Relaxed structures: Ge3Si7

One point defect at a time was put into Ge3Si7: Si vacancy (site 2 of 7); Ge vacancy (site 3 of 3); H interstitial. The perfect cell has 30 atoms. Its lattice was held, and the atoms relaxed.

A neutral Si vacancy (site 2 of 7) in Ge3Si7 (P1), 30-atom cell, relaxed in PBE (GPAW):
29
Lattice="-1.5102 -3.9307 5.3409 1.5102 -7.8615 -5.3409 8.6959 1.9654 5.3444" pbc="T T T"
Si 1.245 -6.004 -3.776
Si 4.396 -7.798 -1.708
Ge 1.901 -7.605 -1.352
Ge 2.246 -3.855 -0.793
Ge 5.965 -7.867 0.228
Ge 6.117 -3.969 0.328
Ge 1.854 -9.614 0.417
Ge 1.92 -5.906 0.538
Ge 1.725 -1.867 0.665
Si -0.377 -5.899 1.335
Si 5.8 -5.96 1.726
Si 5.669 -1.979 1.667
Si 3.423 -9.773 2.333
Si 3.515 -5.917 2.446
Si 3.398 -1.94 2.434
Si 7.474 -6.109 3.501
Si 7.207 -2.021 3.498
Si 3.044 -3.934 3.715
Si 3.069 -7.857 3.752
Ge 0.731 -3.88 4.508
Si 6.952 -4.049 4.742
Si 6.783 -0.053 4.819
Si 6.957 -7.984 4.969
Ge 4.613 -3.981 5.594
Si 8.075 0.102 6.832
Si 4.184 -1.974 6.982
Si 7.922 -5.893 7.983
Si 7.878 -1.964 7.973
Si 5.673 -2.026 8.863

A neutral Ge vacancy (site 3 of 3) in Ge3Si7 (P1), 30-atom cell, relaxed in PBE (GPAW):
29
Lattice="-1.5102 -3.9307 5.3409 1.5102 -7.8615 -5.3409 8.6959 1.9654 5.3444" pbc="T T T"
Si 0.785 -7.889 -2.656
Si 5.065 -7.868 -1.49
Ge 2.547 -7.888 -0.821
Ge 2.237 -3.933 -0.807
Ge 6.067 -4.087 0.31
Ge 1.933 -9.835 0.607
Ge 1.922 -5.937 0.593
Ge 1.74 -1.928 0.551
Si 9.804 -3.94 1.387
Si 5.645 -1.99 1.584
Si 5.725 -6.165 1.665
Si 3.419 -1.94 2.409
Si 3.534 -9.816 2.454
Si 3.491 -5.936 2.475
Si 9.366 -1.949 2.656
Si 7.216 -5.932 3.527
Si 7.104 -1.95 3.461
Si 3.07 -3.91 3.705
Si 3.034 -7.888 3.755
Ge 0.733 -3.919 4.443
Si 6.373 0.02 4.659
Si 6.858 -7.896 4.835
Si 6.801 -3.919 4.776
Ge 4.526 -3.794 5.653
Si 8.021 0.019 6.581
Si 8.272 -3.951 6.658
Si 4.187 -1.576 6.887
Si 7.832 -1.968 7.93
Si 5.593 -1.95 8.774

A neutral H interstitial in Ge3Si7 (P1), 30-atom cell, relaxed in PBE (GPAW):
31
Lattice="-1.5102 -3.9307 5.3409 1.5102 -7.8615 -5.3409 8.6959 1.9654 5.3444" pbc="T T T"
Si 4.648 -7.873 -1.657
Ge 2.362 -7.923 -0.921
Ge 2.343 -3.84 -0.937
Ge 6.103 -7.862 0.281
Ge 6.106 -3.912 0.265
Ge 2.411 -5.879 0.388
Ge 1.912 -9.826 0.565
Ge 1.904 -1.96 0.581
H 0.776 -5.9 0.994
Si 5.792 -5.877 1.63
Si 5.703 -1.982 1.649
Si 3.476 -9.826 2.414
Si 3.481 -1.985 2.422
Si 3.603 -5.871 2.453
Si 9.456 -5.892 2.614
Si 9.364 -2.025 2.655
Si 7.262 -5.893 3.481
Si 7.173 -1.984 3.508
Si 3.126 -7.844 3.672
Si 3.044 -3.931 3.703
Ge 0.752 -3.935 4.467
Si 6.869 -7.844 4.777
Si 6.769 -3.953 4.764
Si 6.868 -0.003 4.788
Ge 4.515 -3.948 5.627
Si 8.301 -7.863 6.656
Si 8.292 -0.008 6.672
Si 7.924 -3.944 6.786
Si 4.192 -1.965 6.976
Si 7.847 -1.933 7.995
Si 5.656 -1.957 8.838
